Relaxed structures: Mg2ZnO3

Biaxial strain was applied to Mg2ZnO3 in the (0001) plane. Positive strain is tensile. The atoms and the rest of the lattice relaxed, so that the only stress is the imposed one.

Mg2ZnO3 (P-3m1), relaxed in PBEsol (VASP):
{"group": "P-3m1", "cell": {"a": 3.476, "c": 12.769}, "sites": [["Mg", "2d", "1/3", "2/3", 0.418], ["Mg", "2d", "1/3", "2/3", 0.7482], ["O", "2d", "1/3", "2/3", 0.2539], ["O", "2d", "1/3", "2/3", 0.5825], ["O", "2d", "1/3", "2/3", 0.9141], ["Zn", "2d", "1/3", "2/3", 0.0848]]}

Mg2ZnO3 (P-3m1), relaxed in revPBE+U+D4 (our DFT code):
{"group": "P-3m1", "cell": {"a": 3.486, "c": 12.888}, "sites": [["Mg", "2d", "1/3", "2/3", 0.4181], ["Mg", "2d", "1/3", "2/3", 0.7478], ["O", "2d", "1/3", "2/3", 0.2545], ["O", "2d", "1/3", "2/3", 0.5823], ["O", "2d", "1/3", "2/3", 0.9134], ["Zn", "2d", "1/3", "2/3", 0.0848]]}

Mg2ZnO3 (P-3m1), relaxed in BLYP (SIESTA):
{"group": "P-3m1", "cell": {"a": 3.547, "c": 13.123}, "sites": [["Mg", "2d", "1/3", "2/3", 0.418], ["Mg", "2d", "1/3", "2/3", 0.748], ["O", "2d", "1/3", "2/3", 0.2542], ["O", "2d", "1/3", "2/3", 0.5824], ["O", "2d", "1/3", "2/3", 0.9138], ["Zn", "2d", "1/3", "2/3", 0.0852]]}

Mg2ZnO3 (P-3m1), -1% biaxial strain in the (0001) plane, relaxed in PBEsol (VASP):
{"group": "P-3m1", "cell": {"a": 3.442, "c": 12.88}, "sites": [["Mg", "2d", "1/3", "2/3", 0.4182], ["Mg", "2d", "1/3", "2/3", 0.7475], ["O", "2d", "1/3", "2/3", 0.2546], ["O", "2d", "1/3", "2/3", 0.5822], ["O", "2d", "1/3", "2/3", 0.9136], ["Zn", "2d", "1/3", "2/3", 0.0853]]}

Mg2ZnO3 (P-3m1), -1% biaxial strain in the (0001) plane, relaxed in BLYP (SIESTA):
{"group": "P-3m1", "cell": {"a": 3.512, "c": 13.24}, "sites": [["Mg", "2d", "1/3", "2/3", 0.4182], ["Mg", "2d", "1/3", "2/3", 0.7474], ["O", "2d", "1/3", "2/3", 0.2548], ["O", "2d", "1/3", "2/3", 0.5822], ["O", "2d", "1/3", "2/3", 0.9132], ["Zn", "2d", "1/3", "2/3", 0.0855]]}

Mg2ZnO3 (P-3m1), +1% biaxial strain in the (0001) plane, relaxed in PBEsol (VASP):
{"group": "P-3m1", "cell": {"a": 3.512, "c": 12.667}, "sites": [["Mg", "2d", "1/3", "2/3", 0.4179], ["Mg", "2d", "1/3", "2/3", 0.7487], ["O", "2d", "1/3", "2/3", 0.2534], ["O", "2d", "1/3", "2/3", 0.5827], ["O", "2d", "1/3", "2/3", 0.9146], ["Zn", "2d", "1/3", "2/3", 0.0844]]}

Mg2ZnO3 (P-3m1), +1% biaxial strain in the (0001) plane, relaxed in BLYP (SIESTA):
{"group": "P-3m1", "cell": {"a": 3.583, "c": 13.011}, "sites": [["Mg", "2d", "1/3", "2/3", 0.4179], ["Mg", "2d", "1/3", "2/3", 0.7485], ["O", "2d", "1/3", "2/3", 0.2538], ["O", "2d", "1/3", "2/3", 0.5825], ["O", "2d", "1/3", "2/3", 0.9141], ["Zn", "2d", "1/3", "2/3", 0.085]]}

Mg2ZnO3 (P-3m1), +2% biaxial strain in the (0001) plane, relaxed in PBEsol (VASP):
{"group": "P-3m1", "cell": {"a": 3.547, "c": 12.57}, "sites": [["Mg", "2d", "1/3", "2/3", 0.4177], ["Mg", "2d", "1/3", "2/3", 0.7492], ["O", "2d", "1/3", "2/3", 0.2529], ["O", "2d", "1/3", "2/3", 0.5828], ["O", "2d", "1/3", "2/3", 0.915], ["Zn", "2d", "1/3", "2/3", 0.084]]}

Mg2ZnO3 (P-3m1), +2% biaxial strain in the (0001) plane, relaxed in revPBE+U+D4 (our DFT code):
{"group": "P-3m1", "cell": {"a": 3.557, "c": 12.703}, "sites": [["Mg", "2d", "1/3", "2/3", 0.4179], ["Mg", "2d", "1/3", "2/3", 0.7486], ["O", "2d", "1/3", "2/3", 0.2537], ["O", "2d", "1/3", "2/3", 0.5826], ["O", "2d", "1/3", "2/3", 0.914], ["Zn", "2d", "1/3", "2/3", 0.0841]]}

Mg2ZnO3 (P-3m1), +2% biaxial strain in the (0001) plane, relaxed in r2SCAN (our DFT code):
{"group": "P-3m1", "cell": {"a": 3.54, "c": 12.556}, "sites": [["Mg", "2d", "1/3", "2/3", 0.4177], ["Mg", "2d", "1/3", "2/3", 0.749], ["O", "2d", "1/3", "2/3", 0.2528], ["O", "2d", "1/3", "2/3", 0.5828], ["O", "2d", "1/3", "2/3", 0.9149], ["Zn", "2d", "1/3", "2/3", 0.0839]]}

Mg2ZnO3 (P-3m1), +2% biaxial strain in the (0001) plane, relaxed in BLYP (SIESTA):
{"group": "P-3m1", "cell": {"a": 3.619, "c": 12.901}, "sites": [["Mg", "2d", "1/3", "2/3", 0.4177], ["Mg", "2d", "1/3", "2/3", 0.7492], ["O", "2d", "1/3", "2/3", 0.2532], ["O", "2d", "1/3", "2/3", 0.5827], ["O", "2d", "1/3", "2/3", 0.9147], ["Zn", "2d", "1/3", "2/3", 0.0843]]}

Mg2ZnO3 (P-3m1), +2% biaxial strain in the (0001) plane, other dimensions held, relaxed in PBEsol (VASP):
{"group": "P-3m1", "cell": {"a": 3.547, "c": 12.771}, "sites": [["Mg", "2d", "1/3", "2/3", 0.4178], ["Mg", "2d", "1/3", "2/3", 0.7489], ["O", "2d", "1/3", "2/3", 0.2532], ["O", "2d", "1/3", "2/3", 0.5827], ["O", "2d", "1/3", "2/3", 0.9148], ["Zn", "2d", "1/3", "2/3", 0.0842]]}

Mg2ZnO3 (P-3m1), +2% biaxial strain in the (0001) plane, other dimensions held, relaxed in BLYP (SIESTA):
{"group": "P-3m1", "cell": {"a": 3.619, "c": 13.125}, "sites": [["Mg", "2d", "1/3", "2/3", 0.4179], ["Mg", "2d", "1/3", "2/3", 0.7486], ["O", "2d", "1/3", "2/3", 0.2536], ["O", "2d", "1/3", "2/3", 0.5825], ["O", "2d", "1/3", "2/3", 0.9143], ["Zn", "2d", "1/3", "2/3", 0.0843]]}
